Relaxed structures: CdZn3SeSTe2

In CdZn3SeSTe2, every Cd atom was replaced by Hg or Pb. Each began in the structure of CdZn3SeSTe2, and the atoms and the lattice relaxed within its symmetry.

PbZn3SeSTe2 (Cm), held on the lattice of CdZn3SeSTe2, relaxed in PBE:
{"group": "Cm", "cell": {"a": 8.528, "b": 8.47, "c": 5.983, "beta": 90.18}, "sites": [["Pb", "2a", 0.0119, 0, 0.9269], ["S", "2a", 0.3045, 0, 0.7139], ["Se", "2a", 0.2071, 0.5, 0.7374], ["Te", "4b", 0.4959, 0.2488, 0.2752], ["Zn", "2a", 0.4898, 0, 0.0073], ["Zn", "4b", 0.2475, 0.2447, 0.532]]}
